Relaxed structures: CoGeTe

One point defect at a time was put into CoGeTe: Te-on-Co antisite; Te vacancy; Ge interstitial. The perfect cell has 24 atoms. Its lattice was held, and the atoms relaxed.

A neutral Te-on-Co antisite in CoGeTe (Pbca), 24-atom cell, spin-polarized, relaxed in r2SCAN:
24
Lattice="6.1682 0 0 0 6.21 0 0 0 11.1282" pbc="T T T"
Ge 5.175 4.409 0.601
Ge 3.598 1.759 0.675
Te 5.969 0.664 0.967
Co 3.103 3.868 1.315
Te 0.846 3.287 2.143
Te 2.535 6.133 2.166
Te 3.898 3.033 3.678
Te 5.461 6.145 3.963
Co 0.069 3.805 4.43
Co 3.131 0.713 4.459
Ge 1.049 1.723 4.856
Ge 2.154 4.8 4.869
Ge 4.101 1.445 6.396
Ge 5.143 4.526 6.355
Co 0.004 2.45 6.816
Co 3.098 5.544 6.833
Te 0.758 0.068 7.464
Te 2.328 3.214 7.466
Te 3.846 0.016 9.128
Te 5.379 3.146 9.094
Co 3.045 2.414 9.739
Co 0.007 5.453 9.824
Ge 1.049 1.399 9.923
Ge 2.104 4.505 10.38

A neutral Te-on-Co antisite in CoGeTe (Pbca), 24-atom cell, spin-polarized, relaxed in PBEsol:
24
Lattice="6.1119 0 0 0 6.1591 0 0 0 10.9957" pbc="T T T"
Ge 5.113 4.327 0.572
Ge 3.577 1.698 0.686
Te 5.939 0.615 0.978
Co 3.054 3.798 1.276
Te 0.839 3.205 2.123
Te 2.498 6.028 2.154
Te 3.871 2.982 3.605
Te 5.414 6.079 3.899
Co 3.113 0.693 4.403
Co 0.053 3.763 4.373
Ge 1.069 1.709 4.796
Ge 2.115 4.749 4.814
Ge 4.083 1.445 6.328
Ge 5.066 4.488 6.28
Co 0.016 2.447 6.732
Co 3.06 5.526 6.757
Te 0.753 0.089 7.367
Te 2.299 3.221 7.402
Te 3.823 0.073 9.028
Te 5.323 3.161 8.969
Co 3.034 2.447 9.655
Co 0.003 5.445 9.7
Ge 1.053 1.418 9.799
Ge 2.063 4.506 10.252

A neutral Te-on-Co antisite in CoGeTe (Pbca), 24-atom cell, spin-polarized, relaxed in r2SCAN+rVV10:
24
Lattice="6.1466 0 0 0 6.1875 0 0 0 11.0712" pbc="T T T"
Ge 5.158 4.385 0.598
Ge 3.586 1.745 0.674
Te 5.948 0.654 0.969
Co 3.091 3.848 1.308
Te 0.845 3.263 2.131
Te 2.521 6.103 2.154
Te 3.887 3.019 3.656
Te 5.441 6.121 3.94
Co 3.121 0.709 4.434
Co 0.066 3.79 4.405
Ge 1.048 1.716 4.827
Ge 2.145 4.78 4.842
Ge 5.123 4.512 6.325
Ge 4.087 1.444 6.367
Co 0.005 2.444 6.78
Co 3.086 5.529 6.799
Te 0.756 0.072 7.424
Te 2.317 3.209 7.428
Te 5.359 3.14 9.047
Te 3.835 0.024 9.085
Co 3.038 2.411 9.69
Co 0.008 5.438 9.771
Ge 1.046 1.399 9.876
Ge 2.096 4.495 10.327

A neutral Te vacancy in CoGeTe (Pbca), 24-atom cell, relaxed in r2SCAN:
23
Lattice="6.1682 0 0 0 6.21 0 0 0 11.1282" pbc="T T T"
Ge 4.084 1.689 0.743
Ge 5.163 4.799 0.83
Co 6.167 0.685 1.235
Co 3.086 3.784 1.238
Te 0.751 3.033 1.967
Te 2.354 6.152 1.971
Te 3.812 3.054 3.608
Te 5.454 6.193 3.607
Co 0.026 3.827 4.275
Co 3.101 0.71 4.36
Ge 2.077 4.846 4.797
Ge 1.003 1.685 4.956
Ge 5.068 4.466 6.198
Ge 4.197 1.42 6.316
Co 3.204 5.548 6.719
Co 6.128 2.634 6.81
Te 2.315 3.198 7.52
Te 3.796 0.029 9.112
Te 5.423 3.103 9.182
Co 3.068 2.375 9.884
Co 6.122 5.409 9.979
Ge 0.986 1.343 10.348
Ge 2.071 4.459 10.361

A neutral Te vacancy in CoGeTe (Pbca), 24-atom cell, relaxed in PBEsol:
23
Lattice="6.1119 0 0 0 6.1591 0 0 0 10.9957" pbc="T T T"
Ge 4.074 1.669 0.729
Ge 5.093 4.75 0.821
Co 0.014 0.659 1.219
Co 3.046 3.73 1.231
Te 0.748 2.979 1.952
Te 2.332 6.078 1.953
Te 3.777 3.005 3.562
Te 5.401 6.119 3.555
Co 0.008 3.768 4.223
Co 3.081 0.681 4.301
Ge 2.025 4.795 4.745
Ge 1.024 1.66 4.902
Ge 5.003 4.455 6.134
Ge 4.18 1.415 6.239
Co 3.142 5.529 6.648
Co 6.091 2.624 6.732
Te 2.3 3.204 7.437
Te 3.775 0.058 9
Te 5.37 3.11 9.068
Co 3.053 2.384 9.761
Co 6.051 5.393 9.853
Ge 1.006 1.335 10.209
Ge 2.024 4.435 10.244

A neutral Te vacancy in CoGeTe (Pbca), 24-atom cell, relaxed in r2SCAN+rVV10:
23
Lattice="6.1466 0 0 0 6.1875 0 0 0 11.0712" pbc="T T T"
Ge 4.072 1.68 0.74
Ge 5.145 4.778 0.823
Co 0.002 0.678 1.227
Co 3.074 3.768 1.232
Te 0.749 3.017 1.956
Te 2.346 6.126 1.96
Te 3.799 3.038 3.591
Te 5.434 6.165 3.587
Co 3.092 0.702 4.336
Co 0.022 3.808 4.255
Ge 2.065 4.823 4.772
Ge 1.001 1.668 4.935
Ge 5.053 4.46 6.177
Ge 4.182 1.418 6.286
Co 3.183 5.534 6.688
Co 6.109 2.621 6.78
Te 2.307 3.191 7.482
Te 3.786 0.037 9.065
Te 5.402 3.1 9.139
Co 3.059 2.373 9.832
Co 6.101 5.398 9.917
Ge 0.985 1.343 10.284
Ge 2.062 4.45 10.306

A neutral Ge interstitial in CoGeTe (Pbca), 24-atom cell, relaxed in r2SCAN:
25
Lattice="6.1682 0 0 0 6.21 0 0 0 11.1282" pbc="T T T"
Ge 4.047 1.753 0.821
Ge 5.126 4.842 0.853
Co 6.112 0.743 1.268
Co 3.034 3.844 1.277
Te 2.266 6.194 1.924
Te 0.711 3.079 1.973
Te 3.802 3.068 3.52
Te 5.333 0.03 3.583
Co 2.974 0.778 4.208
Co 6.113 3.876 4.238
Ge 1.975 4.949 4.634
Ge 0.937 1.75 4.799
Co 3.708 3.924 5.873
Ge 4.056 1.663 6.128
Ge 5.768 4.543 6.354
Co 6.134 2.362 6.859
Ge 3.2 5.845 6.934
Te 0.649 0.166 7.737
Te 2.228 3.062 7.674
Te 5.336 3.217 9.255
Te 3.813 0.122 9.545
Co 3.016 2.462 9.988
Co 6.14 5.558 10.009
Ge 2.022 4.531 10.423
Ge 0.926 1.493 10.463

A neutral Ge interstitial in CoGeTe (Pbca), 24-atom cell, relaxed in PBEsol:
25
Lattice="6.1119 0 0 0 6.1591 0 0 0 10.9957" pbc="T T T"
Ge 4.043 1.673 0.801
Ge 5.047 4.747 0.843
Co 6.069 0.665 1.274
Co 2.985 3.74 1.258
Te 0.683 2.965 1.977
Te 2.236 6.039 1.958
Te 3.713 2.897 3.443
Te 5.251 6.075 3.549
Co 5.949 3.7 4.234
Co 2.973 0.652 4.294
Ge 1.733 4.868 4.55
Ge 0.939 1.651 4.795
Co 3.651 4.19 5.515
Ge 4.107 1.903 6.078
Ge 5.68 4.549 6.352
Co 0.081 2.412 6.801
Ge 3.132 5.981 6.757
Te 2.285 3.213 7.543
Te 0.67 0.245 7.703
Te 5.336 3.206 9.13
Te 3.809 0.136 9.381
Co 3.039 2.446 9.868
Co 6.094 5.507 9.914
Ge 2.008 4.488 10.297
Ge 0.985 1.459 10.355

A neutral Ge interstitial in CoGeTe (Pbca), 24-atom cell, relaxed in r2SCAN+rVV10:
25
Lattice="6.1466 0 0 0 6.1875 0 0 0 11.0712" pbc="T T T"
Ge 4.035 1.741 0.818
Ge 5.108 4.817 0.85
Co 6.092 0.733 1.263
Co 3.022 3.823 1.268
Te 2.258 6.163 1.914
Te 0.708 3.059 1.964
Te 3.787 3.046 3.497
Te 5.312 0.021 3.567
Co 2.963 0.768 4.193
Co 6.083 3.852 4.223
Ge 1.957 4.925 4.61
Ge 0.934 1.736 4.776
Co 3.695 3.921 5.831
Ge 4.045 1.665 6.099
Ge 5.744 4.542 6.33
Co 6.115 2.365 6.824
Ge 3.191 5.831 6.9
Te 2.222 3.064 7.632
Te 0.654 0.18 7.702
Te 5.318 3.209 9.203
Te 3.803 0.124 9.493
Co 3.009 2.454 9.935
Co 6.119 5.54 9.956
Ge 0.926 1.491 10.409
Ge 2.013 4.516 10.365
